Relaxed structures: RuCoAl2

In RuCoAl2, a fraction x of the Co atoms was replaced by Ni. Every composition used one cell of 16 atoms with 4 of these sites, and the atoms and the lattice relaxed.

RuCoAl2 (P4/mmm), relaxed in r2SCAN (VASP):
{"group": "P4/mmm", "cell": {"a": 4.095, "c": 2.949}, "sites": [["Al", "2e", 0, 0.5, 0.5], ["Co", "1c", 0.5, 0.5, 0], ["Ru", "1a", 0, 0, 0]]}

Ru4Co3NiAl8 (I4/mmm), relaxed in PBEsol (VASP):
{"group": "I4/mmm", "cell": {"a": 8.166, "c": 5.928}, "sites": [["Al", "16n", 0, 0.2523, 0.2468], ["Co", "2a", 0, 0, 0], ["Co", "4c", 0, 0.5, 0], ["Ni", "2b", 0, 0, 0.5], ["Ru", "8h", 0.2484, 0.2484, 0.5]]}

Ru2CoNiAl4 (Cmmm), relaxed in r2SCAN (VASP):
{"group": "Cmmm", "cell": {"a": 5.964, "b": 8.159, "c": 4.085}, "sites": [["Al", "4f", 0.25, 0.25, 0.5], ["Al", "4g", 0.2427, 0.5, 0], ["Co", "2c", 0, 0.5, 0.5], ["Ni", "2d", 0, 0, 0.5], ["Ru", "4i", 0, 0.2466, 0]]}

Ru2CoNiAl4 (Cmmm), relaxed in PBEsol (VASP):
{"group": "Cmmm", "cell": {"a": 5.963, "b": 8.146, "c": 4.078}, "sites": [["Al", "4f", 0.25, 0.25, 0.5], ["Al", "4g", 0.2427, 0.5, 0], ["Co", "2c", 0, 0.5, 0.5], ["Ni", "2d", 0, 0, 0.5], ["Ru", "4i", 0, 0.2464, 0]]}

Ru4CoNi3Al8 (I4/mmm), relaxed in PBEsol (VASP):
{"group": "I4/mmm", "cell": {"a": 8.146, "c": 5.989}, "sites": [["Al", "16n", 0, 0.247, 0.2537], ["Co", "2b", 0, 0, 0.5], ["Ni", "2a", 0, 0, 0], ["Ni", "4c", 0, 0.5, 0], ["Ru", "8h", 0.2483, 0.2483, 0]]}
